Relaxed structures: RhNi3

Films of RhNi3 were cut with (001) or (100) faces. Each has the bulk's composition, and bare surfaces. Indices refer to the conventional cell of the ordered crystal (Pmmn). On the hexagonal axes of the simpler crystal in which Ni and Rh aren't told apart, (001) is of the type {10-10} and (100) is of the type {0001}. The in-plane lattice was held at the bulk's, and all atoms relaxed.

The (001) surface of RhNi3 (Pmmn), 8.8 Å film, spin-polarized, relaxed in r2SCAN:
16
Lattice="4.1064 0 0 0 5.0818 0 0 0 20.3464" pbc="T T F"
Rh 2.053 0 6.579
Ni 2.053 2.541 6.654
Ni 0 1.278 7.219
Ni 0 3.804 7.219
Ni 2.053 1.266 8.707
Ni 2.053 3.816 8.707
Ni 0 0 9.427
Rh 0 2.541 9.427
Rh 2.053 0 10.919
Ni 2.053 2.541 10.919
Ni 0 1.275 11.64
Ni 0 3.806 11.64
Ni 2.053 1.263 13.128
Ni 2.053 3.819 13.128
Ni 0 0 13.693
Rh 0 2.541 13.768

The (001) surface of RhNi3 (Pmmn), 8.8 Å film, spin-polarized, relaxed in PBEsol:
16
Lattice="4.0971 0 0 0 5.0446 0 0 0 20.3464" pbc="T T F"
Rh 2.049 0 6.607
Ni 2.049 2.522 6.691
Ni 0 1.276 7.22
Ni 0 3.768 7.22
Ni 2.049 1.252 8.73
Ni 2.049 3.793 8.73
Ni 0 0 9.402
Rh 0 2.522 9.431
Rh 2.049 0 10.915
Ni 2.049 2.522 10.945
Ni 0 1.27 11.616
Ni 0 3.774 11.616
Ni 2.049 1.246 13.127
Ni 2.049 3.799 13.127
Ni 0 0 13.655
Rh 0 2.522 13.74

The (100) surface of RhNi3 (Pmmn), 8.2 Å film, spin-polarized, relaxed in r2SCAN:
16
Lattice="5.0818 0 0 0 4.4063 0 0 0 19.1457" pbc="T T F"
Ni 1.246 1.45 6.512
Ni 3.835 1.45 6.512
Ni 0 3.636 6.532
Rh 2.541 3.66 6.509
Ni 2.541 0.752 8.515
Ni 1.27 2.901 8.535
Ni 3.812 2.901 8.535
Rh 0 0.695 8.56
Ni 1.271 1.505 10.611
Ni 3.811 1.505 10.611
Ni 0 3.654 10.631
Rh 2.541 3.711 10.585
Rh 0 0.747 12.637
Ni 2.541 0.77 12.614
Ni 1.294 2.957 12.633
Ni 3.787 2.957 12.633

The (100) surface of RhNi3 (Pmmn), 8.2 Å film, spin-polarized, relaxed in PBEsol:
16
Lattice="5.0446 0 0 0 4.3837 0 0 0 19.1457" pbc="T T F"
Ni 1.258 1.475 6.536
Ni 3.786 1.475 6.536
Ni 0 3.639 6.534
Rh 2.522 3.677 6.523
Rh 0 0.714 8.543
Ni 2.522 0.762 8.555
Ni 1.263 2.904 8.551
Ni 3.781 2.904 8.551
Ni 1.259 1.48 10.594
Ni 3.786 1.48 10.594
Ni 0 3.622 10.591
Rh 2.522 3.669 10.602
Rh 0 0.707 12.623
Ni 2.522 0.745 12.612
Ni 1.264 2.908 12.61
Ni 3.78 2.908 12.61
